CrIr4Ru (Amm2)

This crystal was derived from CrRu5 (Amm2) by replacing 80% of the Ru by Ir in an ordered pattern.

VASP relaxed the cell in r2SCAN, with PBE PAW potentials (Cr, Ru_pv, Ir), a 450 eV cutoff, Gaussian smearing of 0.1 eV. A copy was also relaxed with PBEsol (Quantum ESPRESSO) and the machine-learned potential MACE-MPA-0.

Computing times, on virtual CPUs of a shared AMD EPYC server
Method | k-points | One run
r2SCAN (VASP) | 13×9×13 | not given
r2SCAN (GPAW) | 13×9×13 | 13 min on 8 CPUs
PBEsol (Quantum ESPRESSO) | 13×9×13 | not given
v2-sregTM (VASP) | 13×9×13 | not given
MACE-MPA-0 | n/a | under 1 s on 1 CPU
One run is the wall time to compute the 6-atom cell from scratch, at fixed geometry with those k-points, plus any analysis of its bands, orbitals and charges, which differs between methods.

The properties listed below are for a state with no moment on Cr. The density of states is a broadened average over interpolated bands, and can be 20% or more from the value at the Fermi level itself.

Formation energy (eV/atom): r2SCAN gives −0.083, PBEsol gives −0.137, MACE-MPA-0 gives −0.113
Volume per atom (Å³): r2SCAN gives 13.69, PBEsol gives 13.47, MACE-MPA-0 gives 13.96
Bulk modulus (GPa): MACE-MPA-0 gives 359
Density of states within 0.4 eV of E_F (states/eV per atom): r2SCAN gives 0.82, PBEsol gives 0.83

It has no band gap in r2SCAN, and the states at the Fermi level are mainly Ir d and Cr d.

At 0 K, MACE-MPA-0 finds no imaginary vibration in a supercell of 48 atoms. Its r2SCAN energy of mixing from CrRu5 and CrIr5 in the Amm2 structure is −63 meV/atom.

{"space_group": "Amm2 (No. 38)", "abc_angstrom": [4.307, 2.709, 14.082], "angles": [90, 90, 90], "sites": [["Cr", "2a", 0, 0, 0.9993], ["Ir", "2a", 0, 0, 0.6636], ["Ir", "2a", 0, 0, 0.338], ["Ir", "2b", 0.5, 0, 0.8909], ["Ir", "2b", 0.5, 0, 0.5549], ["Ru", "2b", 0.5, 0, 0.222]]}